Relaxed structures: Zr6GeBi2

The Ge and Bi atoms of Zr6GeBi2 were arranged in different patterns on the sites that they share. All patterns used one cell of 18 atoms with 6 of these sites, and the atoms and the lattice relaxed.

Zr6GeBi2 (P-62m), P-62m order with 50% unlike pairs, relaxed in r2SCAN (VASP):
{"group": "P-62m", "cell": {"a": 7.682, "c": 3.996}, "sites": [["Bi", "2d", "1/3", "2/3", 0.5], ["Ge", "1a", 0, 0, 0], ["Zr", "3f", 0, 0.6087, 0], ["Zr", "3g", 0, 0.24, 0.5]]}

Zr6GeBi2 (P-62m), P-62m order with 50% unlike pairs, relaxed in PBEsol (VASP):
{"group": "P-62m", "cell": {"a": 7.62, "c": 3.944}, "sites": [["Bi", "2d", "1/3", "2/3", 0.5], ["Ge", "1a", 0, 0, 0], ["Zr", "3f", 0, 0.6086, 0], ["Zr", "3g", 0, 0.241, 0.5]]}

Zr6GeBi2 (P-62c), relaxed in PBEsol (VASP):
{"group": "P-62c", "cell": {"a": 7.633, "c": 7.906}, "sites": [["Bi", "2a", 0, 0, 0], ["Bi", "2d", "1/3", "2/3", 0.75], ["Ge", "2c", "1/3", "2/3", 0.25], ["Zr", "6g", 0, 0.4101, 0], ["Zr", "6h", 0.0169, 0.7408, 0.25]]}

Zr6GeBi2 (P-6), relaxed in PBEsol (VASP):
{"group": "P-6", "cell": {"a": 7.716, "c": 3.873}, "sites": [["Bi", "1d", "1/3", "2/3", 0.5], ["Bi", "1e", "2/3", "1/3", 0], ["Ge", "1b", 0, 0, 0.5], ["Zr", "3j", 0.0625, 0.7588, 0], ["Zr", "3k", 0.3884, 0.0692, 0.5]]}

Zr6GeBi2 (P-62m), P-62m order with 42% unlike pairs, relaxed in r2SCAN (VASP):
{"group": "P-62m", "cell": {"a": 7.671, "c": 8.068}, "sites": [["Bi", "2d", "1/3", "2/3", 0.5], ["Bi", "2e", 0, 0, 0.2365], ["Ge", "2c", "1/3", "2/3", 0], ["Zr", "3f", 0, 0.7225, 0], ["Zr", "3g", 0, 0.7486, 0.5], ["Zr", "6i", 0, 0.4089, 0.2356]]}

Zr6GeBi2 (P-62m), P-62m order with 42% unlike pairs, relaxed in PBEsol (VASP):
{"group": "P-62m", "cell": {"a": 7.617, "c": 7.942}, "sites": [["Bi", "2d", "1/3", "2/3", 0.5], ["Bi", "2e", 0, 0, 0.2361], ["Ge", "2c", "1/3", "2/3", 0], ["Zr", "3f", 0, 0.721, 0], ["Zr", "3g", 0, 0.7475, 0.5], ["Zr", "6i", 0, 0.4088, 0.2363]]}
